Crystal record: CuNbO3 (Pm-3m)

This crystal was derived from AgTaO3 (Pm-3m) by replacing Ta by Nb, then replacing Ag by K, then replacing K by Cu.

Method
Structure relaxed by r2SCAN in our DFT code. Also run on that structure: G0W0@PBEsol (VASP). Relaxed separately: PBEsol (our DFT code).

Computing times, on virtual CPUs of a shared Intel Xeon server
Method | k-points | One run
r2SCAN (our DFT code) | 9×9×9 | 17 s on 1 CPU
r2SCAN (VASP) | 9×9×9 | not given
PBEsol (our DFT code) | 9×9×9 | 14 s on 1 CPU
TASK (VASP) | 9×9×9 | not given
LAK (VASP) | 9×9×9 | not given
Hartree-Fock (VASP) | 4×4×4 | not given
HSE06 (VASP) | 4×4×4 | not given
G0W0@PBEsol (VASP) | 6×6×6 | not given
RPA@r2SCAN (VASP) | n/a | not given
One run is the wall time to compute the 5-atom cell from scratch, at fixed geometry with those k-points, plus any analysis of its bands, orbitals and charges, which differs between methods. Semilocal runs correct the energies, forces and stresses of Hartree-Fock (VASP) and HSE06 (VASP) for a coarse k-mesh, and a single run's time leaves them out. The RPA's time for a cell covers about twenty starts of its program, on the primitive cell and several k-meshes, which count as one run.

A machine-learned potential finds that this structure, once disturbed, distorts and gains at least 210 meV per atom. The G0W0@PBEsol gap is rough, as its basis and k-mesh aren't fully converged.

Structure
The crystal is cubic (Pm-3m). Its primitive cell in JSON:
{"lattice_angstrom": [[3.9287, 0.0, 0.0], [0.0, 3.9287, 0.0], [0.0, 0.0, 3.9287]], "species": ["O", "O", "O", "Cu", "Nb"], "fractional": [[0.0, 0.0, 0.5], [0.0, 0.5, 0.0], [0.5, 0.0, 0.0], [0.5, 0.5, 0.5], [0.0, 0.0, 0.0]]}

Stability
At 0 K, PBEsol finds it unstable, with imaginary vibration at the zone centre (down to 183i cm⁻¹). The RPA's numerical error is about 5 meV per atom in a crystal with a clear gap and 15 in one without, or at times three times that, so it doesn't resolve smaller differences. In RPA@r2SCAN (VASP), at the r2SCAN geometry, this crystal's formation energy from the elements is −1.844 eV/atom.

Properties
Band gap (eV): r2SCAN gives 0.85, G0W0@PBEsol gives 1.35, PBEsol gives 0.32
Formation energy (eV/atom): r2SCAN gives −1.848, PBEsol gives −1.655
Volume per atom (Å³): r2SCAN gives 12.13, PBEsol gives 12.04
Bulk modulus (GPa): r2SCAN gives 213, PBEsol gives 209

In r2SCAN the valence edge is mainly Cu d; the conduction edge is mainly Cu s. Hartree-Fock typically makes a semiconductor's gap 5.9 eV too wide. Hartree-Fock in the program VASP disagrees on the band gap, giving 11.19 eV. The hybrid HSE06 in the program VASP disagrees on the band gap, giving 2.35 eV. evGW@r2SCAN in the program VASP has no result, as its cycles of GW didn't settle. Auxiliary-field quantum Monte Carlo (AFQMC, in our DFT code with VASP) gives a volume of 12.03 Å³ per atom and a bulk modulus of 217 GPa. AFQMC's volume is from its energies at three volumes, and by tests on known crystals is good to about 2%, and its bulk modulus to about 10%.